Relaxed structures: CsLaS2

In CsLaS2, one S atom in 14 was replaced by P, Cl or Sb. All runs used one cell of 28 atoms, in which the atoms and the lattice relaxed.

CsLaS2 (R-3m), relaxed in PBE (VASP):
{"group": "R-3m", "cell": {"a": 4.35, "c": 24.213}, "sites": [["Cs", "3a", 0, 0, 0], ["La", "3b", 0, 0, 0.5], ["S", "6c", 0, 0, 0.2288]]}

P substituting for S in CsLaS2 (R-3m), 1 in 14, spin-polarized, relaxed in PBE (VASP):
{"group": "R3", "cell": {"a": 11.56, "c": 24.159}, "sites": [["Cs", "3a", 0, 0, 0.9995], ["Cs", "9b", 0.0495, 0.2426, 0.6668], ["Cs", "9b", 0.1425, 0.7135, 0.0002], ["La", "3a", 0, 0, 0.5004], ["La", "9b", 0.0456, 0.2373, 0.1666], ["La", "9b", 0.1385, 0.7156, 0.5001], ["P", "3a", 0, 0, 0.7706], ["S", "3a", 0, 0, 0.2288], ["S", "9b", 0.046, 0.2359, 0.438], ["S", "9b", 0.0476, 0.2356, 0.8946], ["S", "9b", 0.1428, 0.7115, 0.7713], ["S", "9b", 0.1456, 0.7175, 0.2293]]}

Cl substituting for S in CsLaS2 (R-3m), 1 in 14, relaxed in PBE (VASP):
{"group": "R3", "cell": {"a": 11.497, "c": 24.197}, "sites": [["Cl", "3a", 0, 0, 0.2326], ["Cs", "3a", 0, 0, 0.9998], ["Cs", "9b", 0.0487, 0.8117, 0.6665], ["Cs", "9b", 0.1395, 0.4242, 0.0013], ["La", "3a", 0, 0, 0.5009], ["La", "9b", 0.0497, 0.8004, 0.1636], ["La", "9b", 0.1415, 0.43, 0.5005], ["S", "3a", 0, 0, 0.7715], ["S", "9b", 0.047, 0.8069, 0.8958], ["S", "9b", 0.0496, 0.8119, 0.4364], ["S", "9b", 0.1435, 0.4264, 0.229], ["S", "9b", 0.1452, 0.4316, 0.7719]]}

Sb substituting for S in CsLaS2 (R-3m), 1 in 14, spin-polarized, relaxed in PBE (VASP):
{"group": "R3", "cell": {"a": 11.607, "c": 24.395}, "sites": [["Cs", "3a", 0, 0, 0.9997], ["Cs", "9b", 0.052, 0.2594, 0.6634], ["Cs", "9b", 0.1386, 0.7079, 0.0019], ["La", "3a", 0, 0, 0.5019], ["La", "9b", 0.0435, 0.2357, 0.167], ["La", "9b", 0.1336, 0.7171, 0.502], ["S", "3a", 0, 0, 0.2296], ["S", "9b", 0.0443, 0.2338, 0.44], ["S", "9b", 0.0493, 0.2346, 0.8933], ["S", "9b", 0.1425, 0.7092, 0.7725], ["S", "9b", 0.1465, 0.7194, 0.23], ["Sb", "3a", 0, 0, 0.7587]]}
